Magnetic moments of Ni12AsP2 (Pm)

The starting structure is that of Pd4P (Pm), with Pd replaced by Ni, and the P on one of its sites replaced by As.

VASP relaxed the atoms and the lattice in PBE, with PBE PAW potentials (P, Ni_pv, As), a 520 eV cutoff, Gaussian smearing of 0.1 eV and 6×4×5 k-points along the computed cell's own vectors. The spins are collinear and spin–orbit coupling is left out, so no moment has an orbital part. An atom's moment is the part within a sphere round it, so the atoms' moments needn't add up to the cell's.

Computing times, on virtual CPUs of a shared server
Method | k-points | Work | Runs | Total CPU time
PBE (VASP) | 6×4×5 | 1 cell of 15 atoms, relaxed | 5 | 4.5 h
A total includes any relaxation, mostly from another method's geometry, and further runs for band edges, spin states, other properties or references, whose cells and meshes can differ.

The PBE formation energy is against the pure elements, each relaxed by the same method, and has no fitted corrections. In a test on known compounds, such values lay typically 0.05 eV per atom from measured enthalpies, and over 0.18 in one case of ten. It doesn't show whether the crystal is stable against other compounds.

Property | Method and value
Net spin moment of the 15-atom cell | PBE gives 0.00 μB
Formation energy | PBE gives −0.209 eV/atom
Volume | PBE gives 11.45 Å³ per atom

In PBE the state given has no atom with a moment of 0.1 μB or more, and no gap or one of under 0.1 eV. Its spins started with sizes of 1.5 μB on Ni. The crystal was first relaxed from a start with parallel spins, and two other patterns of signs were then tried at that geometry. Both ended with much the same moments as the first. An order that wasn't tried may lie lower. The relaxation kept the symmetry of the atoms and their starting spins. Any distortions of under 0.02 Å were then averaged out.

The crystal is monoclinic, Pm (No. 6), with a = 4.485 Å, b = 6.691 Å, c = 5.735 Å, β = 93.6°. These and the sites are of the conventional cell, and the computed one has 15 atoms.

Element | Site | Position | Spin moment in PBE (μB)
P | 1a | 0.0604, 0, 0.6011 | 0.00
P | 1a | 0.4680, 0, 0.1334 | 0.00
Ni | 1b | 0.3384, 1/2, 0.5042 | 0.00
Ni | 1b | 0.1002, 1/2, 0.0514 | 0.00
Ni | 1a | 0.5778, 0, 0.5087 | 0.00
Ni | 1a | 0.8847, 0, 0.9577 | 0.00
Ni | 2c | 0.8641, 0.3127, 0.6302 | 0.00
Ni | 2c | 0.6475, 0.3074, 0.2197 | 0.00
Ni | 2c | 0.1476, 0.1946, 0.3021 | 0.00
Ni | 2c | 0.3499, 0.1953, 0.8355 | 0.00
As | 1b | 0.5921, 1/2, 0.8829 | 0.00